Relaxed structures: Nb5Ga2Sb

One point defect at a time was put into Nb5Ga2Sb: Nb vacancy (11-fold site); Sb vacancy; Nb interstitial. The perfect cell has 32 atoms. Its lattice was held, and the atoms relaxed.

A neutral Nb vacancy (11-fold site) in Nb5Ga2Sb (I4/mcm), 32-atom cell, relaxed in r2SCAN:
31
Lattice="-3.401 3.401 6.1049 3.401 -3.401 6.1049 6.802 6.802 0" pbc="T T T"
Nb 2.329 1.051 1.82
Nb 4.555 5.705 1.791
Sb 3.291 3.437 2.936
Sb 6.815 6.78 3.079
Nb 2.345 -1.056 4.33
Nb 4.549 1.148 4.291
Nb 5.658 4.449 4.279
Nb 2.339 5.74 4.265
Nb 4.509 7.91 4.283
Nb 1.158 2.207 4.352
Nb 3.388 3.458 6.024
Ga 0.901 4.302 6.049
Nb 3.406 -3.372 6.117
Nb 0.029 0.005 6.117
Ga -0.905 2.496 6.079
Ga 7.669 4.268 6.052
Ga 4.319 5.927 6.091
Ga 2.526 7.72 6.091
Ga 4.336 -0.808 6.243
Ga 2.593 0.935 6.243
Ga 5.808 2.407 6.28
Nb 2.204 -1.197 7.894
Nb 1.051 2.329 7.925
Nb 5.705 4.555 7.896
Nb 2.295 5.696 7.912
Nb 4.521 7.922 7.914
Sb 3.437 3.291 9.041
Sb 6.78 6.815 9.184
Nb 4.449 5.658 10.383
Nb 2.207 1.158 10.457
Nb 3.458 3.388 12.129

A neutral Nb vacancy (11-fold site) in Nb5Ga2Sb (I4/mcm), 32-atom cell, relaxed in PBEsol:
31
Lattice="-3.3775 3.3775 6.0592 3.3775 -3.3775 6.0592 6.755 6.755 0" pbc="T T T"
Nb 2.317 1.032 1.817
Nb 4.524 5.673 1.78
Sb 3.258 3.418 2.894
Sb 6.768 6.73 3.064
Nb 4.514 1.137 4.247
Nb 5.612 4.409 4.241
Nb 2.325 5.703 4.231
Nb 4.475 7.853 4.245
Nb 2.335 -1.043 4.299
Nb 1.153 2.192 4.319
Ga -0.903 2.474 6.03
Nb 3.364 3.438 5.964
Ga 7.616 4.239 6.001
Ga 0.898 4.276 6.007
Ga 4.296 5.885 6.045
Ga 2.508 7.674 6.045
Nb 3.384 -3.344 6.078
Nb 0.033 0.006 6.078
Ga 4.314 -0.8 6.206
Ga 2.578 0.937 6.206
Ga 5.752 2.375 6.25
Nb 2.19 -1.187 7.841
Nb 5.673 4.524 7.839
Nb 1.032 2.317 7.876
Nb 2.284 5.662 7.859
Nb 4.489 7.867 7.86
Sb 3.418 3.258 8.953
Sb 6.73 6.768 9.123
Nb 4.409 5.612 10.3
Nb 2.192 1.153 10.379
Nb 3.438 3.364 12.023

A neutral Sb vacancy in Nb5Ga2Sb (I4/mcm), 32-atom cell, relaxed in r2SCAN:
{"group": "C222", "cell": {"a": 9.619, "b": 12.21, "c": 9.619}, "sites": [["Ga", "4k", 0.25, 0.25, 0.6236], ["Ga", "4k", 0.25, 0.25, 0.8891], ["Ga", "8l", 0.1172, 0.2493, 0.2472], ["Nb", "4g", 0, 0.2474, 0], ["Nb", "4h", 0, 0.2505, 0.5], ["Nb", "8l", 0.0866, 0.4046, 0.7634], ["Nb", "8l", 0.0873, 0.1005, 0.7508], ["Nb", "8l", 0.2375, 0.4072, 0.0893], ["Nb", "8l", 0.2493, 0.3966, 0.4153], ["Sb", "2a", 0, 0, 0], ["Sb", "2c", 0, 0.5, 0.5], ["Sb", "2d", 0, 0, 0.5]]}

A neutral Sb vacancy in Nb5Ga2Sb (I4/mcm), 32-atom cell, relaxed in PBEsol:
{"group": "C222", "cell": {"a": 9.553, "b": 12.118, "c": 9.553}, "sites": [["Ga", "4k", 0.25, 0.25, 0.6229], ["Ga", "4k", 0.25, 0.25, 0.89], ["Ga", "8l", 0.1166, 0.2493, 0.2472], ["Nb", "4g", 0, 0.2486, 0], ["Nb", "4h", 0, 0.2504, 0.5], ["Nb", "8l", 0.0873, 0.4052, 0.7633], ["Nb", "8l", 0.0879, 0.1, 0.7508], ["Nb", "8l", 0.2371, 0.4082, 0.0899], ["Nb", "8l", 0.2494, 0.3971, 0.4147], ["Sb", "2a", 0, 0, 0], ["Sb", "2c", 0, 0.5, 0.5], ["Sb", "2d", 0, 0, 0.5]]}

A neutral Nb interstitial in Nb5Ga2Sb (I4/mcm), 32-atom cell, relaxed in r2SCAN:
33
Lattice="-3.401 3.401 6.1049 3.401 -3.401 6.1049 6.802 6.802 0" pbc="T T T"
Nb -0.011 0.017 0.07
Nb 4.523 5.739 1.761
Nb 2.36 1.029 1.918
Sb 0.029 -0.015 3.083
Sb 3.383 3.382 3.065
Nb 5.615 4.618 4.226
Nb 4.434 1.033 4.341
Nb 2.38 5.781 4.292
Nb 4.478 7.879 4.302
Nb 2.365 -1.036 4.395
Nb 1.233 1.993 4.611
Ga 6.03 2.629 5.709
Ga 7.695 4.294 5.95
Nb 3.431 3.448 6.083
Ga 0.887 4.288 6.056
Ga 4.317 5.933 6.144
Ga 2.532 7.718 6.144
Nb 0.017 -0.011 6.175
Ga -0.927 2.474 6.161
Ga 4.291 -0.802 6.455
Ga 2.599 0.89 6.455
Nb 5.013 1.612 7.585
Nb 2.056 -1.345 7.898
Nb 5.739 4.523 7.866
Nb 2.274 5.675 7.886
Nb 1.029 2.36 8.023
Nb 4.5 7.901 7.951
Nb 3.812 0.411 9.097
Sb -0.015 0.029 9.188
Sb 3.382 3.383 9.17
Nb 4.618 5.615 10.331
Nb 1.993 1.233 10.715
Nb 3.448 3.431 12.188

A neutral Nb interstitial in Nb5Ga2Sb (I4/mcm), 32-atom cell, relaxed in PBEsol:
33
Lattice="-3.3775 3.3775 6.0592 3.3775 -3.3775 6.0592 6.755 6.755 0" pbc="T T T"
Nb -0.011 0.02 0.069
Nb 4.486 5.705 1.75
Nb 2.355 1.014 1.906
Sb 3.359 3.355 3.043
Sb 0.032 -0.013 3.054
Nb 5.574 4.591 4.19
Nb 4.396 1.019 4.305
Nb 2.368 5.745 4.251
Nb 4.445 7.823 4.263
Nb 2.353 -1.024 4.358
Nb 1.237 1.963 4.58
Ga 5.981 2.604 5.65
Ga 7.641 4.263 5.894
Nb 3.407 3.422 6.037
Ga 0.884 4.262 5.998
Nb 0.02 -0.011 6.128
Ga -0.924 2.453 6.104
Ga 4.291 5.889 6.1
Ga 2.512 7.669 6.1
Ga 4.266 -0.796 6.43
Ga 2.582 0.888 6.43
Nb 4.983 1.606 7.537
Nb 2.037 -1.34 7.836
Nb 5.705 4.486 7.81
Nb 2.257 5.635 7.828
Nb 4.47 7.847 7.893
Nb 1.014 2.355 7.965
Sb -0.013 0.032 9.114
Nb 3.782 0.404 9.054
Sb 3.355 3.359 9.103
Nb 4.591 5.574 10.249
Nb 1.963 1.237 10.639
Nb 3.422 3.407 12.097
